Relaxed structures: GeSi3

In GeSi3, every Ge atom was replaced by C or Sn. Each began in the structure of GeSi3, and the atoms and the lattice relaxed within its symmetry.

GeSi3 (P-4m2), relaxed in PBE (SIESTA):
{"group": "P-4m2", "cell": {"a": 3.938, "c": 5.566}, "sites": [["Ge", "1d", 0, 0, 0.5], ["Si", "1b", 0.5, 0.5, 0], ["Si", "2g", 0, 0.5, 0.7565]]}

CSi3 (P-4m2), relaxed in rSCAN (GPAW):
{"group": "P-4m2", "cell": {"a": 3.43, "c": 4.998}, "sites": [["C", "1d", 0, 0, 0.5], ["Si", "1b", 0.5, 0.5, 0], ["Si", "2g", 0, 0.5, 0.7034]]}

CSi3 (P-4m2), relaxed in PBE (SIESTA):
{"group": "P-4m2", "cell": {"a": 3.455, "c": 5.06}, "sites": [["C", "1d", 0, 0, 0.5], ["Si", "1b", 0.5, 0.5, 0], ["Si", "2g", 0, 0.5, 0.7023]]}

SnSi3 (P-4m2), relaxed in rSCAN (GPAW):
{"group": "P-4m2", "cell": {"a": 4.031, "c": 5.752}, "sites": [["Si", "1b", 0.5, 0.5, 0], ["Si", "2g", 0, 0.5, 0.7743], ["Sn", "1d", 0, 0, 0.5]]}

SnSi3 (P-4m2), relaxed in PBE (SIESTA):
{"group": "P-4m2", "cell": {"a": 4.083, "c": 5.824}, "sites": [["Si", "1b", 0.5, 0.5, 0], ["Si", "2g", 0, 0.5, 0.775], ["Sn", "1d", 0, 0, 0.5]]}

SnSi3 (P-4m2), held on the lattice of GeSi3, relaxed in rSCAN (GPAW):
{"group": "P-4m2", "cell": {"a": 3.888, "c": 5.491}, "sites": [["Si", "1b", 0.5, 0.5, 0], ["Si", "2g", 0, 0.5, 0.7762], ["Sn", "1d", 0, 0, 0.5]]}

SnSi3 (P-4m2), held on the lattice of GeSi3, relaxed in PBE (SIESTA):
{"group": "P-4m2", "cell": {"a": 3.939, "c": 5.562}, "sites": [["Si", "1b", 0.5, 0.5, 0], ["Si", "2g", 0, 0.5, 0.7771], ["Sn", "1d", 0, 0, 0.5]]}
